ZrNb3Si2C6 (P3m1)

The starting structure is that of SiC (P6_3mc), with 1/2 of the Si replaced by Nb and 1/6 of the Si replaced by Zr in one ordered arrangement.

VASP relaxed the cell in r2SCAN, with PBE PAW potentials (C, Si, Zr_sv, Nb_sv), a 520 eV cutoff, Gaussian smearing of 0.1 eV. A copy was also relaxed with PBE (VASP), the machine-learned potential PET-OMat-S and AM05 (Quantum ESPRESSO).

Computing times, on virtual CPUs of a shared server
Method | k-points | One run
r2SCAN (VASP) | 12×12×2 | not given
r2SCAN (GPAW) | 12×12×2 | 6.3 min on 8 CPUs
PBE (VASP) | 12×12×2 | not given
AM05 (Quantum ESPRESSO) | 12×12×2 | not given
rSCAN (VASP) | 12×12×2 | not given
PET-OMat-S | n/a | under 1 s on 1 CPU
One run is the wall time to compute the 12-atom cell from scratch, at fixed geometry with those k-points, plus any analysis of its bands, orbitals and charges, which differs between methods.

The density of states is a broadened average over interpolated bands, and can be 20% or more from the value at the Fermi level itself. The formation energy's elemental references include diamond-cubic C.

Property | r2SCAN | PBE | PET-OMat-S | AM05
Formation energy (eV/atom) | −0.125 | −0.026 | 0.025 | 0.044
Bulk modulus (GPa) | n/a | n/a | 176 | n/a
Density of states within 0.4 eV of E_F (states/eV per atom) | 0.26 | 0.29 | n/a | 0.29

At 0 K, PET-OMat-S finds no imaginary vibration in a supercell of 48 atoms.

The crystal is trigonal (P3m1). Its primitive cell in POSCAR format:
ZrNb3Si2C6
1.0
3.31 0 0
-1.655 -2.8666 0
0 0 -16.7889
C Si Zr Nb
6 2 1 3
Direct
0 0 0.1397
0 0 0.6223
0.6667 0.3333 0.2866
0.3333 0.6667 0.7944
0.3333 0.6667 0.434
0.6667 0.3333 0.9684
0.6667 0.3333 0.1736
0.3333 0.6667 0.3227
0 0 0.4895
0.3333 0.6667 0.6699
0.6667 0.3333 0.8415
0 0 0.0112